Relaxed structures: CsRbSnI6

The Rb and Cs atoms of CsRbSnI6 were arranged in different patterns on the sites that they share. All patterns used one cell of 18 atoms with 4 of these sites, and the atoms and the lattice relaxed.

CsRbSnI6 (I-4m2), relaxed in LDA (CP2K):
{"group": "I-4m2", "cell": {"a": 8.039, "c": 11.219}, "sites": [["Cs", "2d", 0, 0.5, 0.75], ["I", "4e", 0, 0, 0.2546], ["I", "8g", 0.2487, 0.2487, 0.5], ["Rb", "2c", 0, 0.5, 0.25], ["Sn", "2a", 0, 0, 0]]}

CsRbSnI6 (P42/mmc), relaxed in vdW-DF2 (VASP):
{"group": "P4_2/mmc", "cell": {"a": 8.523, "c": 11.888}, "sites": [["Cs", "2f", 0.5, 0.5, 0.25], ["I", "4i", 0, 0.5, 0.2526], ["I", "8q", 0.2471, 0.2482, 0], ["Rb", "2e", 0, 0, 0.25], ["Sn", "2c", 0, 0.5, 0]]}

CsRbSnI6 (P42/mmc), relaxed in LAK (VASP):
{"group": "P4_2/mmc", "cell": {"a": 8.353, "c": 11.767}, "sites": [["Cs", "2f", 0.5, 0.5, 0.25], ["I", "4i", 0, 0.5, 0.2469], ["I", "8q", 0.2443, 0.252, 0], ["Rb", "2e", 0, 0, 0.25], ["Sn", "2c", 0, 0.5, 0]]}

CsRbSnI6 (P42/mmc), relaxed in LDA (CP2K):
{"group": "P4_2/mmc", "cell": {"a": 8.04, "c": 11.218}, "sites": [["Cs", "2f", 0.5, 0.5, 0.25], ["I", "4i", 0, 0.5, 0.2546], ["I", "8q", 0.2467, 0.2493, 0.5], ["Rb", "2e", 0, 0, 0.25], ["Sn", "2c", 0, 0.5, 0]]}

CsRbSnI6 (P4/nmm), relaxed in vdW-DF2 (VASP):
{"group": "P4/nmm", "origin": 2, "cell": {"a": 8.529, "c": 11.869}, "sites": [["Cs", "2b", 0.25, 0.75, 0.5], ["I", "2c", 0.25, 0.25, 0.5009], ["I", "2c", 0.25, 0.25, 0.9949], ["I", "8j", 0.0007, 0.0007, 0.2447], ["Rb", "2a", 0.25, 0.75, 0], ["Sn", "2c", 0.25, 0.25, 0.2473]]}

CsRbSnI6 (P4/nmm), relaxed in LAK (VASP):
{"group": "P4/nmm", "origin": 2, "cell": {"a": 8.355, "c": 11.759}, "sites": [["Cs", "2b", 0.25, 0.75, 0.5], ["I", "2c", 0.25, 0.25, 0.0009], ["I", "2c", 0.25, 0.25, 0.4951], ["I", "8j", 0.0039, 0.0039, 0.2459], ["Rb", "2a", 0.25, 0.75, 0], ["Sn", "2c", 0.25, 0.25, 0.2474]]}

CsRbSnI6 (P4/nmm), relaxed in LDA (CP2K):
{"group": "P4/nmm", "origin": 2, "cell": {"a": 8.051, "c": 11.186}, "sites": [["Cs", "2b", 0.25, 0.75, 0.5], ["I", "2c", 0.25, 0.25, 0.5042], ["I", "2c", 0.25, 0.25, 0.9936], ["I", "8j", 0.0009, 0.0009, 0.754], ["Rb", "2a", 0.25, 0.75, 0], ["Sn", "2c", 0.25, 0.25, 0.2487]]}
